Relaxed structures: GaAlP2

In GaAlP2, one P atom in 16 (next to 2 Al, 1 Ga and 1 P) was replaced by Si, Ge or As. All runs used one cell of 32 atoms, in which the atoms and the lattice relaxed.

GaAlP2 (P21/m), relaxed in r2SCAN+rVV10:
{"group": "P2_1/m", "cell": {"a": 6.653, "b": 3.842, "c": 6.81, "beta": 109.0}, "sites": [["Al", "2e", 0.1826, 0.75, 0.2985], ["Ga", "2e", 0.3119, 0.75, 0.6878], ["P", "2e", 0.1952, 0.25, 0.8275], ["P", "2e", 0.31, 0.25, 0.1709]]}

Si substituting for P (next to 2 Al, 1 Ga and 1 P) in GaAlP2 (P21/m), 1 in 16, relaxed in r2SCAN:
32
Lattice="4.4324 0 6.4643 -6.6695 7.7272 0.0144 -6.6695 -7.7272 0.0144" pbc="T T T"
P -4.992 -2.9 1.097
P -8.363 -0.979 1.122
P -1.694 -0.953 1.107
P -11.661 0.969 1.112
P -4.997 0.965 1.106
P -8.369 2.898 1.135
P -4.997 4.83 1.106
P -1.725 2.898 1.161
Al -6.136 -4.829 1.949
Al -6.121 -0.973 1.94
Al -6.122 2.898 1.941
Al -6.121 6.768 1.94
Ga -2.776 -2.88 2.023
Ga -9.445 0.948 2.037
Ga -2.791 0.96 2.052
Ga -2.791 4.835 2.052
Ga 0.555 -0.954 4.447
Al -2.767 -6.788 4.529
Al -2.767 -2.871 4.529
Ga -6.114 -0.978 4.461
Ga -6.122 2.898 4.462
Ga 0.545 2.898 4.458
Al -2.8 0.959 4.56
Al -2.8 4.836 4.56
P -0.527 -2.888 5.35
Si -3.898 -4.829 5.401
P -3.912 -0.965 5.384
P 2.758 -0.967 5.37
P -7.196 0.956 5.364
P -0.553 0.965 5.359
P -3.912 2.898 5.388
P -0.553 4.831 5.359

Si substituting for P (next to 2 Al, 1 Ga and 1 P) in GaAlP2 (P21/m), 1 in 16, relaxed in PBEsol:
32
Lattice="4.4191 0 6.4629 -6.6422 7.697 0.0094 -6.6422 -7.697 0.0094" pbc="T T T"
P -4.969 -2.891 1.092
P -8.331 -0.977 1.115
P -1.688 -0.948 1.106
P -11.611 0.966 1.102
P -4.972 0.962 1.099
P -8.336 2.886 1.129
P -4.972 4.811 1.099
P -1.715 2.886 1.159
Al -6.094 -0.968 1.939
Al -6.096 2.886 1.941
Al -6.094 6.741 1.939
Al -6.113 -4.811 1.952
Ga -2.764 -2.869 2.017
Ga -9.406 0.945 2.026
Ga -2.778 0.957 2.048
Ga -2.778 4.816 2.048
Ga 0.556 -0.949 4.445
Al -2.751 -6.757 4.517
Al -2.751 -2.864 4.517
Ga -6.086 -0.975 4.455
Ga -6.091 2.886 4.457
Ga 0.545 2.886 4.452
Al -2.785 0.954 4.55
Al -2.785 4.819 4.55
P -0.518 -2.877 5.345
Si -3.889 -4.811 5.396
P -3.894 -0.965 5.378
P 2.749 -0.959 5.369
P -7.16 0.952 5.355
P -0.545 0.962 5.353
P -3.893 2.886 5.384
P -0.545 4.811 5.353

Ge substituting for P (next to 2 Al, 1 Ga and 1 P) in GaAlP2 (P21/m), 1 in 16, relaxed in r2SCAN:
32
Lattice="4.4277 0 6.4543 -6.6808 7.7384 0.0271 -6.6808 -7.7384 0.0271" pbc="T T T"
P -5.002 -2.902 1.109
P -8.381 -0.986 1.139
P -1.7 -0.949 1.112
P -11.683 0.968 1.136
P -5.014 0.966 1.121
P -5.014 4.838 1.121
P -8.388 2.902 1.154
P -1.747 2.902 1.194
Al -6.15 -4.836 1.946
Ga -2.779 -2.878 2.021
Al -6.137 -0.975 1.951
Ga -9.46 0.944 2.048
Al -6.139 2.902 1.953
Al -6.137 6.779 1.951
Ga -2.804 0.959 2.063
Ga -2.804 4.845 2.063
Ga 0.551 -0.951 4.446
Al -2.761 -2.839 4.522
Ga -6.13 -0.983 4.473
Al -9.442 0.904 4.549
Ga -6.141 2.902 4.474
Ga 0.502 2.902 4.458
Al -2.822 0.96 4.57
Al -2.822 4.844 4.57
P -0.527 -2.887 5.349
Ge -3.876 -4.836 5.362
P -3.929 -0.962 5.392
P 2.752 -0.972 5.365
P -7.208 0.953 5.376
P -0.57 0.962 5.361
P -3.93 2.902 5.396
P -0.57 4.842 5.361

Ge substituting for P (next to 2 Al, 1 Ga and 1 P) in GaAlP2 (P21/m), 1 in 16, relaxed in PBEsol:
32
Lattice="4.4117 0 6.4473 -6.6561 7.7118 0.0267 -6.6561 -7.7118 0.0267" pbc="T T T"
P -4.984 -2.894 1.106
P -8.353 -0.983 1.14
P -1.697 -0.945 1.113
P -11.64 0.966 1.133
P -4.994 0.963 1.118
P -4.994 4.821 1.118
P -8.36 2.892 1.154
P -1.746 2.892 1.195
Al -6.131 -4.82 1.949
Ga -2.771 -2.869 2.015
Al -6.115 -0.972 1.953
Ga -9.427 0.941 2.042
Al -6.117 2.892 1.956
Al -6.115 6.756 1.953
Ga -2.796 0.954 2.061
Ga -2.796 4.83 2.061
Ga 0.551 -0.947 4.443
Al -2.746 -2.827 4.51
Ga -6.106 -0.981 4.469
Al -9.402 0.899 4.537
Ga -6.115 2.892 4.471
Ga 0.502 2.892 4.451
Al -2.812 0.955 4.562
Al -2.812 4.829 4.562
P -0.52 -2.877 5.341
Ge -3.862 -4.82 5.358
P -3.915 -0.962 5.387
P 2.741 -0.966 5.361
P -7.176 0.949 5.368
P -0.565 0.959 5.353
P -3.915 2.892 5.392
P -0.565 4.824 5.353

As substituting for P (next to 2 Al, 1 Ga and 1 P) in GaAlP2 (P21/m), 1 in 16, relaxed in r2SCAN:
32
Lattice="4.4594 0 6.4652 -6.6894 7.7252 0.0002 -6.6894 -7.7252 0.0002" pbc="T T T"
P -4.995 -2.897 1.107
P -8.376 -0.975 1.111
P -1.687 -0.956 1.111
P -11.684 0.965 1.107
P -5.001 0.966 1.107
P -8.379 2.897 1.116
P -5.001 4.828 1.107
P -8.385 -4.828 1.173
Al -6.139 -4.828 1.925
Al -6.133 -0.968 1.927
Al -6.135 2.897 1.928
Al -6.133 6.761 1.927
Ga -2.773 -2.886 2.006
Ga -9.463 0.955 2.006
Ga -2.79 0.96 2.033
Ga -2.79 4.834 2.033
Ga -6.13 -0.977 4.448
Ga 0.559 -0.955 4.447
Ga -6.133 2.897 4.448
Ga 0.478 2.897 4.429
Al -2.742 -2.84 4.515
Al -9.431 0.909 4.515
Al -2.801 0.962 4.548
Al -2.801 4.832 4.548
As -3.922 -4.828 5.32
P -0.518 -2.889 5.354
P -3.922 -0.964 5.363
P 2.768 -0.967 5.363
P -7.207 0.957 5.354
P -0.56 0.958 5.355
P -3.922 2.897 5.365
P -0.56 4.836 5.355

As substituting for P (next to 2 Al, 1 Ga and 1 P) in GaAlP2 (P21/m), 1 in 16, relaxed in PBEsol:
32
Lattice="4.4456 0 6.4556 -6.669 7.7002 0.0004 -6.669 -7.7002 0.0004" pbc="T T T"
P -4.977 -2.887 1.108
P -8.353 -0.973 1.11
P -1.684 -0.952 1.11
P -11.646 0.962 1.108
P -4.984 0.962 1.108
P -8.356 2.888 1.115
P -4.984 4.813 1.108
P -1.694 2.888 1.171
Al -6.121 -4.813 1.925
Al -6.116 -0.964 1.93
Al -6.118 2.888 1.93
Al -6.116 6.739 1.93
Ga -2.764 -2.877 1.999
Ga -9.433 0.952 2
Ga -2.781 0.957 2.028
Ga -2.781 4.818 2.028
Ga -6.112 -0.975 4.444
Ga 0.557 -0.95 4.444
Ga -6.115 2.888 4.444
Ga 0.468 2.888 4.423
Al -2.729 -2.828 4.502
Al -9.398 0.903 4.503
Al -2.793 0.958 4.537
Al -2.793 4.817 4.537
As -3.913 -4.813 5.306
P -0.512 -2.879 5.347
P -7.181 0.954 5.347
P -0.558 0.953 5.348
P -0.558 4.822 5.348
P -3.912 -0.962 5.354
P 2.757 -0.963 5.354
P -3.912 2.888 5.356

As substituting for P (next to 2 Al, 1 Ga and 1 P) in GaAlP2 (P21/m), 1 in 16, relaxed in r2SCAN+rVV10:
32
Lattice="4.4464 0 6.4533 -6.6702 7.7026 0.0004 -6.6702 -7.7026 0.0004" pbc="T T T"
P -4.979 -2.888 1.106
P -8.353 -0.973 1.11
P -1.683 -0.953 1.11
P -11.65 0.962 1.106
P -4.986 0.963 1.106
P -8.356 2.888 1.115
P -4.986 4.814 1.106
P -8.362 -4.814 1.172
Al -6.121 -4.814 1.923
Al -6.116 -0.965 1.927
Al -6.117 2.888 1.927
Al -6.116 6.742 1.927
Ga -2.765 -2.878 2.002
Ga -9.436 0.952 2.002
Ga -2.782 0.957 2.029
Ga -2.782 4.82 2.029
Ga -6.113 -0.974 4.44
Ga 0.557 -0.952 4.439
Ga -6.116 2.888 4.44
Ga 0.475 2.888 4.42
Al -2.734 -2.832 4.504
Al -9.404 0.906 4.504
Al -2.793 0.959 4.537
Al -2.793 4.818 4.537
As -3.912 -4.814 5.309
P -0.515 -2.88 5.344
P -7.185 0.955 5.344
P -0.558 0.955 5.345
P -0.558 4.822 5.345
P -3.912 -0.962 5.353
P 2.758 -0.964 5.353
P -3.912 2.888 5.355
